Relaxed structures: Cs2TlRhCl6

In Cs2TlRhCl6, one Cl atom in 24 was replaced by Se, Br or Te. All runs used one cell of 40 atoms, in which the atoms and the lattice relaxed.

Cs2TlRhCl6 (Fm-3m), relaxed in r2SCAN:
{"group": "Fm-3m", "cell": {"a": 10.701}, "sites": [["Cl", "24e", 0, 0, 0.2795], ["Cs", "8c", 0.25, 0.25, 0.25], ["Rh", "4b", 0, 0, 0.5], ["Tl", "4a", 0, 0, 0]]}

Cs2TlRhCl6 (Fm-3m), relaxed in PBEsol:
{"group": "Fm-3m", "cell": {"a": 10.542}, "sites": [["Cl", "24e", 0, 0, 0.2786], ["Cs", "8c", 0.25, 0.25, 0.25], ["Rh", "4b", 0, 0, 0.5], ["Tl", "4a", 0, 0, 0]]}

Se substituting for Cl in Cs2TlRhCl6 (Fm-3m), 1 in 24, spin-polarized, relaxed in r2SCAN:
{"group": "P4mm", "cell": {"a": 10.715, "c": 10.742}, "sites": [["Cl", "1a", 0, 0, 0.2807], ["Cl", "1a", 0, 0, 0.7206], ["Cl", "1b", 0.5, 0.5, 0.2724], ["Cl", "2c", 0, 0.5, 0.2199], ["Cl", "2c", 0, 0.5, 0.7798], ["Cl", "4e", 0, 0.2203, 0.5003], ["Cl", "4e", 0, 0.2796, 0.0001], ["Cl", "4f", 0.2202, 0.5, 0.9992], ["Cl", "4f", 0.2791, 0.5, 0.4986], ["Cs", "4d", 0.2456, 0.2456, 0.7519], ["Cs", "4d", 0.2514, 0.2514, 0.2489], ["Rh", "1a", 0, 0, 0.5004], ["Rh", "1b", 0.5, 0.5, 0.5033], ["Rh", "2c", 0, 0.5, 0.9999], ["Se", "1b", 0.5, 0.5, 0.7212], ["Tl", "1a", 0, 0, 0.0025], ["Tl", "1b", 0.5, 0.5, 0.0035], ["Tl", "2c", 0, 0.5, 0.5003]]}

Se substituting for Cl in Cs2TlRhCl6 (Fm-3m), 1 in 24, spin-polarized, relaxed in PBEsol:
{"group": "P4mm", "cell": {"a": 10.554, "c": 10.579}, "sites": [["Cl", "1a", 0, 0, 0.2798], ["Cl", "1a", 0, 0, 0.7216], ["Cl", "1b", 0.5, 0.5, 0.2726], ["Cl", "2c", 0, 0.5, 0.2207], ["Cl", "2c", 0, 0.5, 0.7787], ["Cl", "4e", 0, 0.2213, 0.5003], ["Cl", "4e", 0, 0.2787, 0], ["Cl", "4f", 0.2212, 0.5, 0.9989], ["Cl", "4f", 0.278, 0.5, 0.4989], ["Cs", "4d", 0.2464, 0.2464, 0.7519], ["Cs", "4d", 0.2513, 0.2513, 0.2487], ["Rh", "1a", 0, 0, 0.5005], ["Rh", "1b", 0.5, 0.5, 0.5032], ["Rh", "2c", 0, 0.5, 0.9997], ["Se", "1b", 0.5, 0.5, 0.724], ["Tl", "1a", 0, 0, 0.0022], ["Tl", "1b", 0.5, 0.5, 0.0022], ["Tl", "2c", 0, 0.5, 0.5004]]}

Br substituting for Cl in Cs2TlRhCl6 (Fm-3m), 1 in 24, relaxed in r2SCAN:
{"group": "P4mm", "cell": {"a": 10.705, "c": 10.766}, "sites": [["Br", "1b", 0.5, 0.5, 0.7256], ["Cl", "1a", 0, 0, 0.2809], ["Cl", "1a", 0, 0, 0.7202], ["Cl", "1b", 0.5, 0.5, 0.2769], ["Cl", "2c", 0, 0.5, 0.2199], ["Cl", "2c", 0, 0.5, 0.7807], ["Cl", "4e", 0, 0.2205, 0.5004], ["Cl", "4e", 0, 0.2795, 0.0003], ["Cl", "4f", 0.2204, 0.5, 0.0001], ["Cl", "4f", 0.2794, 0.5, 0.4957], ["Cs", "4d", 0.2476, 0.2476, 0.7509], ["Cs", "4d", 0.2498, 0.2498, 0.2496], ["Rh", "1a", 0, 0, 0.5005], ["Rh", "1b", 0.5, 0.5, 0.4958], ["Rh", "2c", 0, 0.5, 0.0004], ["Tl", "1a", 0, 0, 0.0013], ["Tl", "1b", 0.5, 0.5, 0.0079], ["Tl", "2c", 0, 0.5, 0.5003]]}

Br substituting for Cl in Cs2TlRhCl6 (Fm-3m), 1 in 24, relaxed in PBEsol:
{"group": "P4mm", "cell": {"a": 10.543, "c": 10.607}, "sites": [["Br", "1b", 0.5, 0.5, 0.7264], ["Cl", "1a", 0, 0, 0.2802], ["Cl", "1a", 0, 0, 0.7211], ["Cl", "1b", 0.5, 0.5, 0.2758], ["Cl", "2c", 0, 0.5, 0.2207], ["Cl", "2c", 0, 0.5, 0.7797], ["Cl", "4e", 0, 0.2214, 0.5005], ["Cl", "4e", 0, 0.2786, 0.0003], ["Cl", "4f", 0.2214, 0.5, 0.9999], ["Cl", "4f", 0.2785, 0.5, 0.4957], ["Cs", "4d", 0.2476, 0.2476, 0.7511], ["Cs", "4d", 0.2498, 0.2498, 0.2497], ["Rh", "1a", 0, 0, 0.5006], ["Rh", "1b", 0.5, 0.5, 0.4956], ["Rh", "2c", 0, 0.5, 0.0003], ["Tl", "1a", 0, 0, 0.0014], ["Tl", "1b", 0.5, 0.5, 0.0077], ["Tl", "2c", 0, 0.5, 0.5003]]}

Te substituting for Cl in Cs2TlRhCl6 (Fm-3m), 1 in 24, spin-polarized, relaxed in r2SCAN:
40
Lattice="0.0576 10.7003 -0.0196 10.7919 0.0581 -0.0198 0.0196 0.0196 -10.7913" pbc="T T T"
Cl 10.745 3.047 -10.798
Cl 8.436 5.445 -10.781
Cl 5.517 8.365 -10.812
Cl 3.068 10.602 -10.799
Tl 10.783 10.728 -10.816
Cl 5.453 10.729 -8.458
Cl 0.066 5.375 -8.444
Cs 2.623 2.554 -8.339
Cs 2.764 8.036 -8.186
Cs 8.134 8.126 -8.177
Cs 8.152 2.809 -8.141
Cl 0.023 0.055 -7.759
Cl 5.486 5.456 -7.804
Cl 8.009 5.81 -5.521
Rh 0.014 0.054 -5.39
Tl 5.405 0.121 -5.406
Cl 2.368 0.297 -5.378
Cl 10.574 2.465 -5.394
Cl 5.899 3.112 -5.423
Rh 5.527 5.464 -5.431
Tl 10.789 5.507 -5.435
Cl 5.182 7.804 -5.439
Cl 0.331 8.407 -5.422
Cl 8.507 10.578 -5.446
Te 3.071 4.858 -5.332
Cl 5.647 5.497 -3.063
Cl 10.78 0.075 -3.039
Cs 8.132 2.761 -2.676
Cs 2.752 8.025 -2.657
Cs 8.153 8.096 -2.739
Cs 2.545 2.478 -2.425
Cl 10.742 5.37 -2.398
Cl 5.398 10.687 -2.394
Cl 2.356 5.305 -0.058
Cl 10.824 7.751 -0.06
Cl 7.718 0.091 -0.03
Cl 5.29 2.357 -0.022
Tl 5.391 5.352 -0.047
Rh 10.777 5.393 -0.035
Rh 5.417 10.7 -0.031

Te substituting for Cl in Cs2TlRhCl6 (Fm-3m), 1 in 24, spin-polarized, relaxed in PBEsol:
40
Lattice="0.058 10.5369 -0.0196 10.6046 0.0587 -0.0207 0.0205 0.0196 -10.6275" pbc="T T T"
Tl 10.603 10.563 -10.653
Cl 10.556 2.991 -10.635
Cl 8.28 5.369 -10.616
Cl 5.433 8.222 -10.649
Cl 3.005 10.43 -10.636
Cl 0.085 5.289 -8.3
Cl 5.362 10.565 -8.32
Cs 2.577 2.511 -8.216
Cs 2.722 7.902 -8.056
Cs 7.994 8 -8.055
Cs 8.015 2.773 -8.02
Cl 5.369 5.384 -7.695
Cl 0.023 0.06 -7.648
Rh 5.42 5.397 -5.351
Tl 10.636 5.447 -5.353
Cl 7.872 5.695 -5.44
Cl 5.102 7.708 -5.358
Cl 8.35 10.415 -5.365
Rh 0.016 0.063 -5.308
Tl 5.309 0.136 -5.324
Cl 2.342 0.305 -5.294
Cl 10.378 2.451 -5.311
Cl 5.804 3.072 -5.342
Te 2.984 4.733 -5.254
Cl 0.348 8.279 -5.34
Cl 10.59 0.08 -2.987
Cl 5.526 5.429 -3.01
Cs 8.012 7.97 -2.698
Cs 7.993 2.728 -2.633
Cs 2.711 7.885 -2.626
Cs 2.498 2.437 -2.384
Cl 10.565 5.287 -2.378
Cl 5.304 10.519 -2.37
Cl 2.332 5.216 -0.059
Cl 10.64 7.639 -0.061
Cl 7.598 0.096 -0.032
Cl 5.193 2.328 -0.023
Tl 5.294 5.267 -0.045
Rh 10.593 5.309 -0.035
Rh 5.324 10.532 -0.031
